Relaxed structures: SnSiGe2

Biaxial strain was applied to SnSiGe2 in the (001) plane. Positive strain is tensile. The atoms and the rest of the lattice relaxed, so that the only stress is the imposed one.

SnSiGe2 (I-42d), relaxed in PBEsol (VASP):
{"group": "I-42d", "cell": {"a": 5.823, "c": 11.555}, "sites": [["Ge", "8d", 0.2161, 0.25, 0.125], ["Si", "4a", 0, 0, 0], ["Sn", "4b", 0, 0, 0.5]]}

SnSiGe2 (I-42d), -3% biaxial strain in the (001) plane, relaxed in PBEsol (VASP):
{"group": "I-42d", "cell": {"a": 5.649, "c": 11.845}, "sites": [["Ge", "8d", 0.2153, 0.25, 0.125], ["Si", "4a", 0, 0, 0], ["Sn", "4b", 0, 0, 0.5]]}

SnSiGe2 (I-42d), -1.5% biaxial strain in the (001) plane, relaxed in PBEsol (VASP):
{"group": "I-42d", "cell": {"a": 5.736, "c": 11.701}, "sites": [["Ge", "8d", 0.2157, 0.25, 0.125], ["Si", "4a", 0, 0, 0], ["Sn", "4b", 0, 0, 0.5]]}

SnSiGe2 (I-42d), +1.5% biaxial strain in the (001) plane, relaxed in PBEsol (VASP):
{"group": "I-42d", "cell": {"a": 5.911, "c": 11.407}, "sites": [["Ge", "8d", 0.2164, 0.25, 0.125], ["Si", "4a", 0, 0, 0], ["Sn", "4b", 0, 0, 0.5]]}

SnSiGe2 (I-42d), +3% biaxial strain in the (001) plane, relaxed in PBEsol (VASP):
{"group": "I-42d", "cell": {"a": 5.998, "c": 11.259}, "sites": [["Ge", "8d", 0.2167, 0.25, 0.125], ["Si", "4a", 0, 0, 0], ["Sn", "4b", 0, 0, 0.5]]}

SnSiGe2 (I-42d), +3% biaxial strain in the (001) plane, other dimensions held, relaxed in PBEsol (VASP):
{"group": "I-42d", "cell": {"a": 5.998, "c": 11.555}, "sites": [["Ge", "8d", 0.2168, 0.25, 0.125], ["Si", "4a", 0, 0, 0], ["Sn", "4b", 0, 0, 0.5]]}
